Relaxed structures: Rh7Pt

In Rh7Pt, one Pt atom in 4 was replaced by Ni, Cu or Pd. All runs used one cell of 32 atoms, in which the atoms and the lattice relaxed.

Rh7Pt (Fm-3m), relaxed in vdW-DF3-opt2 (Quantum ESPRESSO):
{"group": "Fm-3m", "cell": {"a": 7.651}, "sites": [["Pt", "4b", 0, 0, 0.5], ["Rh", "4a", 0, 0, 0], ["Rh", "24d", 0, 0.25, 0.25]]}

Rh7Pt (Fm-3m), relaxed in r2SCAN+rVV10 (our DFT code):
{"group": "Fm-3m", "cell": {"a": 7.612}, "sites": [["Pt", "4b", 0, 0, 0.5], ["Rh", "4a", 0, 0, 0], ["Rh", "24d", 0, 0.25, 0.25]]}

Ni substituting for Pt in Rh7Pt (Fm-3m), 1 in 4, relaxed in r2SCAN (our DFT code):
{"group": "Pm-3m", "cell": {"a": 7.611}, "sites": [["Ni", "1b", 0.5, 0.5, 0.5], ["Pt", "3d", 0, 0, 0.5], ["Rh", "1a", 0, 0, 0], ["Rh", "3c", 0, 0.5, 0.5], ["Rh", "12i", 0, 0.2503, 0.2503], ["Rh", "12j", 0.2525, 0.2525, 0.5]]}

Ni substituting for Pt in Rh7Pt (Fm-3m), 1 in 4, relaxed in PBEsol (our DFT code):
{"group": "Pm-3m", "cell": {"a": 7.571}, "sites": [["Ni", "1b", 0.5, 0.5, 0.5], ["Pt", "3d", 0, 0, 0.5], ["Rh", "1a", 0, 0, 0], ["Rh", "3c", 0, 0.5, 0.5], ["Rh", "12i", 0, 0.2503, 0.2503], ["Rh", "12j", 0.2523, 0.2523, 0.5]]}

Ni substituting for Pt in Rh7Pt (Fm-3m), 1 in 4, relaxed in vdW-DF3-opt2 (Quantum ESPRESSO):
{"group": "Pm-3m", "cell": {"a": 7.627}, "sites": [["Ni", "1b", 0.5, 0.5, 0.5], ["Pt", "3d", 0, 0, 0.5], ["Rh", "1a", 0, 0, 0], ["Rh", "3c", 0, 0.5, 0.5], ["Rh", "12i", 0, 0.2503, 0.2503], ["Rh", "12j", 0.2524, 0.2524, 0.5]]}

Ni substituting for Pt in Rh7Pt (Fm-3m), 1 in 4, relaxed in r2SCAN+rVV10 (our DFT code):
{"group": "Pm-3m", "cell": {"a": 7.588}, "sites": [["Ni", "1b", 0.5, 0.5, 0.5], ["Pt", "3d", 0, 0, 0.5], ["Rh", "1a", 0, 0, 0], ["Rh", "3c", 0, 0.5, 0.5], ["Rh", "12i", 0, 0.2503, 0.2503], ["Rh", "12j", 0.2525, 0.2525, 0.5]]}

Ni substituting for Pt in Rh7Pt (Fm-3m), 1 in 4, relaxed in HSE06 (our DFT code):
{"group": "Pm-3m", "cell": {"a": 7.571}, "sites": [["Ni", "1b", 0.5, 0.5, 0.5], ["Pt", "3d", 0, 0, 0.5], ["Rh", "1a", 0, 0, 0], ["Rh", "3c", 0, 0.5, 0.5], ["Rh", "12i", 0, 0.2503, 0.2503], ["Rh", "12j", 0.2521, 0.2521, 0.5]]}

Cu substituting for Pt in Rh7Pt (Fm-3m), 1 in 4, relaxed in r2SCAN (our DFT code):
{"group": "Pm-3m", "cell": {"a": 7.618}, "sites": [["Cu", "1b", 0.5, 0.5, 0.5], ["Pt", "3d", 0, 0, 0.5], ["Rh", "1a", 0, 0, 0], ["Rh", "3c", 0, 0.5, 0.5], ["Rh", "12i", 0, 0.2501, 0.2501], ["Rh", "12j", 0.2512, 0.2512, 0.5]]}

Cu substituting for Pt in Rh7Pt (Fm-3m), 1 in 4, relaxed in PBEsol (our DFT code):
{"group": "Pm-3m", "cell": {"a": 7.577}, "sites": [["Cu", "1b", 0.5, 0.5, 0.5], ["Pt", "3d", 0, 0, 0.5], ["Rh", "1a", 0, 0, 0], ["Rh", "3c", 0, 0.5, 0.5], ["Rh", "12i", 0, 0.2501, 0.2501], ["Rh", "12j", 0.2511, 0.2511, 0.5]]}

Cu substituting for Pt in Rh7Pt (Fm-3m), 1 in 4, relaxed in vdW-DF3-opt2 (Quantum ESPRESSO):
{"group": "Pm-3m", "cell": {"a": 7.633}, "sites": [["Cu", "1b", 0.5, 0.5, 0.5], ["Pt", "3d", 0, 0, 0.5], ["Rh", "1a", 0, 0, 0], ["Rh", "3c", 0, 0.5, 0.5], ["Rh", "12i", 0, 0.2501, 0.2501], ["Rh", "12j", 0.2512, 0.2512, 0.5]]}

Cu substituting for Pt in Rh7Pt (Fm-3m), 1 in 4, relaxed in r2SCAN+rVV10 (our DFT code):
{"group": "Pm-3m", "cell": {"a": 7.594}, "sites": [["Cu", "1b", 0.5, 0.5, 0.5], ["Pt", "3d", 0, 0, 0.5], ["Rh", "1a", 0, 0, 0], ["Rh", "3c", 0, 0.5, 0.5], ["Rh", "12i", 0, 0.2501, 0.2501], ["Rh", "12j", 0.2513, 0.2513, 0.5]]}

Cu substituting for Pt in Rh7Pt (Fm-3m), 1 in 4, relaxed in HSE06 (our DFT code):
{"group": "Pm-3m", "cell": {"a": 7.579}, "sites": [["Cu", "1b", 0.5, 0.5, 0.5], ["Pt", "3d", 0, 0, 0.5], ["Rh", "1a", 0, 0, 0], ["Rh", "3c", 0, 0.5, 0.5], ["Rh", "12i", 0, 0.25, 0.25], ["Rh", "12j", 0.2507, 0.2507, 0.5]]}

Pd substituting for Pt in Rh7Pt (Fm-3m), 1 in 4, relaxed in r2SCAN (our DFT code):
{"group": "Pm-3m", "cell": {"a": 7.633}, "sites": [["Pd", "1b", 0.5, 0.5, 0.5], ["Pt", "3d", 0, 0, 0.5], ["Rh", "1a", 0, 0, 0], ["Rh", "3c", 0, 0.5, 0.5], ["Rh", "12i", 0, 0.2499, 0.2499], ["Rh", "12j", 0.2495, 0.2495, 0.5]]}

Pd substituting for Pt in Rh7Pt (Fm-3m), 1 in 4, relaxed in PBEsol (our DFT code):
{"group": "Pm-3m", "cell": {"a": 7.592}, "sites": [["Pd", "1b", 0.5, 0.5, 0.5], ["Pt", "3d", 0, 0, 0.5], ["Rh", "1a", 0, 0, 0], ["Rh", "3c", 0, 0.5, 0.5], ["Rh", "12i", 0, 0.25, 0.25], ["Rh", "12j", 0.2496, 0.2496, 0.5]]}

Pd substituting for Pt in Rh7Pt (Fm-3m), 1 in 4, relaxed in vdW-DF3-opt2 (Quantum ESPRESSO):
{"group": "Pm-3m", "cell": {"a": 7.648}, "sites": [["Pd", "1b", 0.5, 0.5, 0.5], ["Pt", "3d", 0, 0, 0.5], ["Rh", "1a", 0, 0, 0], ["Rh", "3c", 0, 0.5, 0.5], ["Rh", "12i", 0, 0.25, 0.25], ["Rh", "12j", 0.2495, 0.2495, 0.5]]}

Pd substituting for Pt in Rh7Pt (Fm-3m), 1 in 4, relaxed in r2SCAN+rVV10 (our DFT code):
{"group": "Pm-3m", "cell": {"a": 7.609}, "sites": [["Pd", "1b", 0.5, 0.5, 0.5], ["Pt", "3d", 0, 0, 0.5], ["Rh", "1a", 0, 0, 0], ["Rh", "3c", 0, 0.5, 0.5], ["Rh", "12i", 0, 0.25, 0.25], ["Rh", "12j", 0.2496, 0.2496, 0.5]]}

Pd substituting for Pt in Rh7Pt (Fm-3m), 1 in 4, relaxed in HSE06 (our DFT code):
{"group": "Pm-3m", "cell": {"a": 7.592}, "sites": [["Pd", "1b", 0.5, 0.5, 0.5], ["Pt", "3d", 0, 0, 0.5], ["Rh", "1a", 0, 0, 0], ["Rh", "3c", 0, 0.5, 0.5], ["Rh", "12i", 0, 0.2499, 0.2499], ["Rh", "12j", 0.2494, 0.2494, 0.5]]}
